Computed properties of Ca2SrZr2O7 (I4/mmm)

This crystal was modelled from Ba2SrHf2O7 (I4/mmm) by replacing Ba by Ca, then replacing Hf by Zr.

How was it computed?
r2SCAN: meta-GGA DFT (our DFT code), gave the structure
HSE06: hybrid DFT (our DFT code), at the r2SCAN geometry
PBEsol: plane-wave DFT (our DFT code), relaxed for itself

Computing times, on virtual CPUs of a shared AMD EPYC server
Method | k-points | One run
r2SCAN (our DFT code) | 6×6×6 | 45 s on 1 CPU
PBEsol (our DFT code) | 6×6×6 | 34 s on 1 CPU
r2SCAN+D3(BJ) (our DFT code) | 6×6×6 | 27 s on 1 CPU
HSE06 (our DFT code) | 4×4×4 | 40 s on 2 CPUs
Hartree-Fock (our DFT code) | 4×4×4 | 2.2 min on 2 CPUs
HSE06+BSE (VASP) | 6×6×6 | not given
One run is the wall time to compute the 12-atom cell from scratch, at fixed geometry with those k-points, plus any analysis of its bands, orbitals and charges, which differs between methods. The time of a method with +BSE in its name includes its semilocal bands and screening, but not the run whose gap it borrows.

A machine-learned potential finds that this structure, once disturbed, distorts and gains at least 75 meV per atom.

Where are the atoms?
The crystal is tetragonal (I4/mmm). Its primitive cell in extended XYZ format, in Å:
12
Lattice="0 -4.1236 0 -4.1236 0 0 2.0618 -2.0618 -10.1084" pbc="T T T"
O -2.062 -2.062 0
O -2.062 -2.062 -4.156
O 0 -4.124 -5.952
O -2.062 -4.124 -8.026
O 0 -2.062 -2.082
O 0 -2.062 -8.026
O -2.062 -4.124 -2.082
Sr 0 0 0
Ca -2.062 -2.062 -6.326
Ca 0 -4.124 -3.782
Zr -2.062 -2.062 -2.113
Zr 0 -4.124 -7.995

What does the calculation predict?
Band gap (eV): r2SCAN gives 3.64, HSE06 gives 4.60, PBEsol gives 3.03
Formation energy (eV/atom): r2SCAN gives −3.422, PBEsol gives −3.213
Volume per atom (Å³): r2SCAN gives 14.32, PBEsol gives 14.14
Harmonic-mean electron mass (m_e): r2SCAN gives 0.544, PBEsol gives 0.515

In r2SCAN the gap is indirect; the valence edge is mainly O p; the conduction edge is mainly Zr d. Hartree-Fock typically makes a semiconductor's gap 5.9 eV too wide. Hartree-Fock in our DFT code disagrees on the band gap, giving 13.10 eV. Excitons were added by the Bethe-Salpeter equation (HSE06+BSE, in VASP), on r2SCAN bands moved rigidly to the gap of HSE06. In tests, such excitons' binding energies lay 10 to 90% above those of published calculations. The ions are held still. In a polar crystal their screening weakens the real binding, at times severalfold if it is well under 1 eV. The equation's k-mesh and limited bands can put its refractive index 5% off, or 10% near the absorption edge. HSE06's gap is often 1 to 3 eV too narrow in a wide-gap crystal, and about 1 eV in a thin film, which puts the excitons too low by as much, and an index up to 15% too high. In HSE06+BSE, the lowest direct exciton's binding energy is 0.46 eV and the mean refractive index at 589 nm is 2.04. The binding energy counts from the smallest direct gap, and that exciton is dark or weak.

What is known of its stability?
At 0 K, r2SCAN finds it unstable, with imaginary vibration at the zone centre (down to 120i cm⁻¹).